Ag2PbBiI (P3m1)

This crystal was modelled from Ag2PbAsI (P3m1; itself made from BaAg2S2 by substitution) by replacing As by Bi.

Method
The geometry is from rev-vdW-DF2 (VASP, 450 eV cutoff) under symmetry constraints. Single-point runs followed with the hybrid HSE06@PBE (GPAW). Values from r2SCAN+rVV10 (VASP) and LDA (GPAW) follow a separate relaxation.

Computing times, on virtual CPUs of a shared server
Method | k-points | One run
rev-vdW-DF2 (VASP) | 6×6×3 | not given
LDA (GPAW) | 6×6×3 | 49 s on 2 CPUs
r2SCAN+rVV10 (VASP) | 6×6×3 | not given
HSE06@PBE (GPAW) | 4×4×2 | 2.2 min on 2 CPUs
One run is the wall time to compute the 5-atom cell from scratch, at fixed geometry with those k-points, plus any analysis of its bands, orbitals and charges, which differs between methods.

A machine-learned potential finds that this structure, once disturbed, distorts and gains at least 82 meV per atom. The HSE06@PBE k-mesh misses a band edge, which was reached by a step of 0.12 eV along the rev-vdW-DF2 bands. Spin-orbit coupling is left out of the properties listed below, though the crystal holds Bi, I and Pb. The formation energy's elemental references include the I2 molecule.

Structure
The crystal is trigonal (P3m1). Its primitive cell in POSCAR format:
Ag2PbBiI
1.0
-2.3411 -4.0549 0
4.6822 0 0
0 0 8.1867
Bi Ag I Pb
1 2 1 1
Direct
0.6667 0.3333 0.2369
0 0 0.3813
0.6667 0.3333 0.5796
0 0 0.7544
0.3333 0.6667 0.0478

Properties
Property | Method and value
Band gap (eV) | rev-vdW-DF2 gives 0.14, HSE06@PBE gives 0.64, r2SCAN+rVV10 gives 0.42, LDA gives 0.03
Formation energy (eV/atom) | rev-vdW-DF2 gives −0.040, r2SCAN+rVV10 gives −0.070, LDA gives −0.021
Volume per atom (Å³) | rev-vdW-DF2 gives 31.09, r2SCAN+rVV10 gives 30.76, LDA gives 28.64
Bulk modulus (GPa) | rev-vdW-DF2 gives 32
Shear modulus (GPa) | rev-vdW-DF2 gives 5
Highest TO phonon at Γ (cm⁻¹) | rev-vdW-DF2 gives 128

Stability
At 0 K, rev-vdW-DF2 finds no imaginary vibration at the zone centre.